Computed properties of Bi2LaAlO6 (P4/mmm)

This crystal was derived from Bi2FeAlO6 (P2/m; itself made from BiFeO3 by substitution) by replacing Fe by La.

How was it computed?
The geometry is from r2SCAN (VASP, 520 eV cutoff) under symmetry constraints. Single-point runs followed with PBEsol+SOC (VASP). Values from PBEsol (VASP) follow a separate relaxation.

Computing times, on virtual CPUs of a shared Intel Xeon server
Method | k-points | One run
r2SCAN (VASP) | 8×6×6 | 3.2 min on 2 CPUs
PBEsol (VASP) | 8×6×6 | 3.9 min on 1 CPU
PBEsol+SOC (VASP) | 8×6×6 | 2.7 min on 6 CPUs
r2SCAN+rVV10 (VASP) | 8×6×6 | 26 min on 2 CPUs
MS0 (VASP) | 8×6×6 | 2.3 min on 4 CPUs
HSEsol (VASP) | 5×3×3 | 5.2 min on 16 CPUs
HSE06 (VASP) | 8×6×6 | 28 min on 16 CPUs
One run is the wall time to compute the 10-atom cell from scratch, at fixed geometry with those k-points, plus any analysis of its bands, orbitals and charges, which differs between methods. HSE06 (VASP) takes its exact exchange from every second k-point along each axis.

A machine-learned potential finds that this structure, once disturbed, distorts and gains at least 516 meV per atom. Optical values are for the mean permittivity over polarisations, from direct transitions, broadened by 0.1 eV or more, and lack excitons, local fields and phonons. They have a k-mesh of their own (16×12×12), which can leave them a few per cent off. Free electrons have Gaussian fillings of 0.2 eV here, and an assumed damping of 0.1 eV. In tests on known metals, the reflectance of orange or red light was typically 5 points off, but up to 30 in coloured ones such as copper and gold. In tests on known crystals, the index and extinction at 193 nm were typically 0.1 off, and at times 0.6. The density of states is a broadened average over interpolated bands, and can be 20% or more from the value at the Fermi level itself.

What does the calculation predict?
Property | r2SCAN | PBEsol | PBEsol+SOC
Formation energy (eV/atom) | −1.762 | −1.700 | n/a
Volume per atom (Å³) | 14.43 | 14.24 | n/a
Reflectance at 589 nm (%) | 40.1 | 42.4 | n/a
Refractive index at 589 nm | 3.95 | 3.82 | n/a
Extinction coefficient at 193 nm | 1.05 | 0.72 | n/a
Density of states at E_F (states/eV per atom) | 0.06 | 0.09 | 0.15

It has no band gap in r2SCAN.

What is known of its stability?
At 0 K, the machine-learned potential SevenNet-0 finds it unstable, with imaginary vibration at the zone centre (down to 303i cm⁻¹).

Where are the atoms?
data_Bi2LaAlO6
_symmetry_space_group_name_H-M 'P4/mmm'
_symmetry_Int_Tables_number 123
_cell_length_a 5.772
_cell_length_b 5.772
_cell_length_c 4.331
_cell_angle_alpha 90
_cell_angle_beta 90
_cell_angle_gamma 90
loop_
_atom_site_label
_atom_site_fract_x
_atom_site_fract_y
_atom_site_fract_z
O1 0 0 0
O2 0.2786 0.2786 0.5
O3 0.5 0.5 0
Al1 0.5 0.5 0.5
La1 0 0 0.5
Bi1 0 0.5 0